Relaxed structures: Pb3HfTi2O9

In Pb3HfTi2O9, every Hf atom was replaced by Zr or Sn. Each began in the structure of Pb3HfTi2O9, and the atoms and the lattice relaxed within its symmetry.

Pb3HfTi2O9 (P4/mmm), unstable to distortion according to a learned potential, relaxed in r2SCAN (VASP):
{"group": "P4/mmm", "cell": {"a": 4.007, "c": 11.912}, "sites": [["Hf", "1d", 0.5, 0.5, 0.5], ["O", "1c", 0.5, 0.5, 0], ["O", "2e", 0, 0.5, 0.5], ["O", "2h", 0.5, 0.5, 0.3241], ["O", "4i", 0, 0.5, 0.163], ["Pb", "1a", 0, 0, 0], ["Pb", "2g", 0, 0, 0.3225], ["Ti", "2h", 0.5, 0.5, 0.1632]]}

Pb3HfTi2O9 (P4/mmm), unstable to distortion according to a learned potential, relaxed in PBE (CP2K):
{"group": "P4/mmm", "cell": {"a": 4.041, "c": 12.02}, "sites": [["Hf", "1d", 0.5, 0.5, 0.5], ["O", "1c", 0.5, 0.5, 0], ["O", "2e", 0, 0.5, 0.5], ["O", "2h", 0.5, 0.5, 0.3249], ["O", "4i", 0, 0.5, 0.1634], ["Pb", "1a", 0, 0, 0], ["Pb", "2g", 0, 0, 0.3235], ["Ti", "2h", 0.5, 0.5, 0.1637]]}

Pb3ZrTi2O9 (P4/mmm), unstable to distortion according to a learned potential, relaxed in r2SCAN (VASP):
{"group": "P4/mmm", "cell": {"a": 4.023, "c": 11.959}, "sites": [["O", "1c", 0.5, 0.5, 0], ["O", "2e", 0, 0.5, 0.5], ["O", "2h", 0.5, 0.5, 0.3219], ["O", "4i", 0, 0.5, 0.1622], ["Pb", "1a", 0, 0, 0], ["Pb", "2g", 0, 0, 0.32], ["Ti", "2h", 0.5, 0.5, 0.1624], ["Zr", "1d", 0.5, 0.5, 0.5]]}

Pb3SnTi2O9 (P4/mmm), unstable to distortion according to a learned potential, relaxed in r2SCAN (VASP):
{"group": "P4/mmm", "cell": {"a": 3.982, "c": 11.899}, "sites": [["O", "1c", 0.5, 0.5, 0], ["O", "2e", 0, 0.5, 0.5], ["O", "2h", 0.5, 0.5, 0.3258], ["O", "4i", 0, 0.5, 0.1631], ["Pb", "1a", 0, 0, 0], ["Pb", "2g", 0, 0, 0.3249], ["Sn", "1d", 0.5, 0.5, 0.5], ["Ti", "2h", 0.5, 0.5, 0.1636]]}

Pb3SnTi2O9 (P4/mmm), unstable to distortion according to a learned potential, relaxed in PBE (CP2K):
{"group": "P4/mmm", "cell": {"a": 4.039, "c": 12.042}, "sites": [["O", "1c", 0.5, 0.5, 0], ["O", "2e", 0, 0.5, 0.5], ["O", "2h", 0.5, 0.5, 0.324], ["O", "4i", 0, 0.5, 0.1623], ["Pb", "1a", 0, 0, 0], ["Pb", "2g", 0, 0, 0.3229], ["Sn", "1d", 0.5, 0.5, 0.5], ["Ti", "2h", 0.5, 0.5, 0.163]]}
